Relaxed structures: InGaAl2N4

A uniaxial stress strained InGaAl2N4 along [100]. Positive strain is tensile. The atoms and the rest of the lattice relaxed, so that the only stress is the imposed one.

InGaAl2N4 (P-42m), relaxed in PBE (VASP):
{"group": "P-42m", "cell": {"a": 4.598, "c": 4.593}, "sites": [["Al", "2f", 0, 0.5, 0.5], ["Ga", "1a", 0, 0, 0], ["In", "1d", 0.5, 0.5, 0], ["N", "4n", 0.2363, 0.2363, 0.7237]]}

InGaAl2N4 (P-42m), -2% uniaxial strain along [100], relaxed in PBE (VASP):
{"group": "P222", "cell": {"a": 4.507, "b": 4.628, "c": 4.631}, "sites": [["Al", "1e", 0.5, 0.5, 0], ["Al", "1g", 0, 0.5, 0.5], ["Ga", "1a", 0, 0, 0], ["In", "1f", 0.5, 0, 0.5], ["N", "4u", 0.236, 0.276, 0.2364]]}

InGaAl2N4 (P-42m), -1% uniaxial strain along [100], relaxed in PBE (VASP):
{"group": "P222", "cell": {"a": 4.553, "b": 4.61, "c": 4.614}, "sites": [["Al", "1e", 0.5, 0.5, 0], ["Al", "1g", 0, 0.5, 0.5], ["Ga", "1a", 0, 0, 0], ["In", "1f", 0.5, 0, 0.5], ["N", "4u", 0.2362, 0.2761, 0.2364]]}

InGaAl2N4 (P-42m), +1% uniaxial strain along [100], relaxed in PBE (VASP):
{"group": "P222", "cell": {"a": 4.576, "b": 4.583, "c": 4.644}, "sites": [["Al", "1e", 0.5, 0.5, 0], ["Al", "1f", 0.5, 0, 0.5], ["Ga", "1a", 0, 0, 0], ["In", "1g", 0, 0.5, 0.5], ["N", "4u", 0.2764, 0.2363, 0.2365]]}

InGaAl2N4 (P-42m), +2% uniaxial strain along [100], relaxed in PBE (VASP):
{"group": "P222", "cell": {"a": 4.56, "b": 4.569, "c": 4.69}, "sites": [["Al", "1e", 0.5, 0.5, 0], ["Al", "1f", 0.5, 0, 0.5], ["Ga", "1a", 0, 0, 0], ["In", "1g", 0, 0.5, 0.5], ["N", "4u", 0.2766, 0.2363, 0.2366]]}

InGaAl2N4 (P-42m), +2% uniaxial strain along [100], other dimensions held, relaxed in PBE (VASP):
{"group": "P222", "cell": {"a": 4.593, "b": 4.598, "c": 4.69}, "sites": [["Al", "1e", 0.5, 0.5, 0], ["Al", "1f", 0.5, 0, 0.5], ["Ga", "1a", 0, 0, 0], ["In", "1g", 0, 0.5, 0.5], ["N", "4u", 0.2764, 0.2365, 0.2367]]}
